Computed properties of Ta2Nb2Mn (I4/mmm)

The starting structure is a calculated one from the Alexandria database (agm005927540).

We optimised the atoms and lattice with plane-wave r2SCAN in our DFT code, keeping the symmetry. We then ran the hybrid HSE06 (our DFT code) on the result. For comparison we relaxed it with PBEsol (our DFT code) and the machine-learned potential PET-OMat-S.

Computing times, on virtual CPUs of a shared AMD EPYC server
Method | k-points | One run
r2SCAN (our DFT code) | 11×11×11 | 55 s on 1 CPU
r2SCAN (VASP) | 11×11×11 | not given
PBEsol (our DFT code) | 11×11×11 | 32 s on 1 CPU
r2SCAN+rVV10 (our DFT code) | 11×11×11 | 30 s on 1 CPU
TM (VASP) | 11×11×11 | not given
HSE06 (our DFT code) | 10×10×10 | 45 s on 8 CPUs
HISS (our DFT code) | 10×10×10 | 40 s on 8 CPUs
PET-OMat-S | n/a | under 1 s on 1 CPU
One run is the wall time to compute the 5-atom cell from scratch, at fixed geometry with those k-points, plus any analysis of its bands, orbitals and charges, which differs between methods.

The properties listed below are for a state with no moment on Mn. The formation energy's elemental references include antiferromagnetic fcc Mn. HSE06 tends to make a metal's bands too wide and its moments too large, so a GGA is often nearer to measurement. The density of states is a broadened average over interpolated bands, and can be 20% or more from the value at the Fermi level itself.

Property | r2SCAN | HSE06 | PBEsol | PET-OMat-S
Formation energy (eV/atom) | −0.006 | n/a | −0.075 | −0.075
Volume per atom (Å³) | 16.43 | n/a | 16.04 | 16.70
Bulk modulus (GPa) | n/a | n/a | 212 | 198
Density of states at E_F (states/eV per atom) | 0.78 | 0.68 | 0.78 | n/a
Shear modulus (GPa) | n/a | n/a | 72 | 49
Debye temperature from elasticity (K) | n/a | n/a | 318 | 266
Highest phonon at Γ (cm⁻¹) | n/a | n/a | 254 | 245

It has no band gap in r2SCAN, and the states at the Fermi level are mainly Nb d and Ta d. It has none in HSE06 or HISS either.

At 0 K, PBEsol finds no imaginary vibration at the zone centre.

The crystal is tetragonal (I4/mmm). Its primitive cell in POSCAR format:
Ta2Nb2Mn
1.0
0 -3.1731 0
-3.1731 0 0
-1.5866 1.5866 -8.1607
Mn Nb Ta
1 2 2
Direct
0 0 0
0.8007 0.1993 0.6014
0.1993 0.8007 0.3986
0.5912 0.4088 0.1824
0.4088 0.5912 0.8176